Relaxed structures: Ir2Pd

A uniaxial stress strained Ir2Pd along [001]. Positive strain is tensile. The atoms and the rest of the lattice relaxed, so that the only stress is the imposed one.

Ir2Pd (I4/mmm), -1% uniaxial strain along [001], relaxed in PBE (VASP):
{"group": "I4/mmm", "cell": {"a": 2.764, "c": 11.573}, "sites": [["Ir", "4e", 0, 0, 0.1723], ["Pd", "2b", 0, 0, 0.5]]}

Ir2Pd (I4/mmm), -2% uniaxial strain along [001], relaxed in PBE (VASP):
{"group": "I4/mmm", "cell": {"a": 2.773, "c": 11.456}, "sites": [["Ir", "4e", 0, 0, 0.172], ["Pd", "2b", 0, 0, 0.5]]}

Ir2Pd (I4/mmm), -3% uniaxial strain along [001], other dimensions held, relaxed in PBE (VASP):
{"group": "I4/mmm", "cell": {"a": 2.755, "c": 11.339}, "sites": [["Ir", "4e", 0, 0, 0.1714], ["Pd", "2b", 0, 0, 0.5]]}
